Computed properties of Ni3Cd3S4 (Pm)

Ni3Cd3S4 was derived from Ni3Cd3Te4 (Pm; itself made from Ni3Te2 by substitution) by replacing Te by S.

Method
PBEsol: plane-wave DFT, gave the structure
PET-OMat-S: machine-learned potential, relaxed for itself

Computing times, on virtual CPUs of a shared Intel Xeon (Granite Rapids) server
Method | k-points | One run
PBEsol | 5×8×4 | 1.7 min on 2 CPUs
r2SCAN | 5×8×4 | 5 min on 1 CPU
PET-OMat-S | n/a | under 1 s on 1 CPU
One run is the wall time to compute the 10-atom cell from scratch, at fixed geometry with those k-points, plus any analysis of its bands, orbitals and charges, which differs between methods.

An atom moved by 1.2 Å as the cell relaxed, so its bonds may not be those that it was built with. The cell's proportions changed by 123% as it relaxed. The density of states is a broadened average over interpolated bands, and can be 20% or more from the value at the Fermi level itself. The orbitals' densities at the program's own Fermi level add up to more than the PBEsol density of states. Two such values in three are over 10% too low, and some by half. The properties listed below are for a state with no moment on Ni. The formation energy's elemental references include the S8 molecule.

Structure
The crystal is monoclinic (Pm). Its primitive cell in extended XYZ format, in Å:
10
Lattice="-2.6387 8.054 0 0 0 3.9386 6.9614 -2.7618 0" pbc="T T T"
Ni 0.622 5.288 1.969
Ni 2.515 5.664 0
Ni 5.03 -0.939 1.969
Cd 3.625 1.406 1.969
Cd 0.562 3.605 0
Cd -1.848 7.398 0
S -1.416 5.864 1.969
S 5.184 -0.176 0
S 2.665 4.881 1.969
S 2.035 1.523 0

Properties
Property | PBEsol | PET-OMat-S
Formation energy (eV/atom) | −0.348 | −0.325
Volume per atom (Å³) | 19.21 | 20.33
Bulk modulus (GPa) | n/a | 51
Density of states at E_F (states/eV per atom) | 0.28 | n/a

It has no band gap in PBEsol, and the states at the Fermi level are mainly Ni d and S p.

Stability
At 0 K, PET-OMat-S finds no imaginary vibration in a supercell of 20 atoms.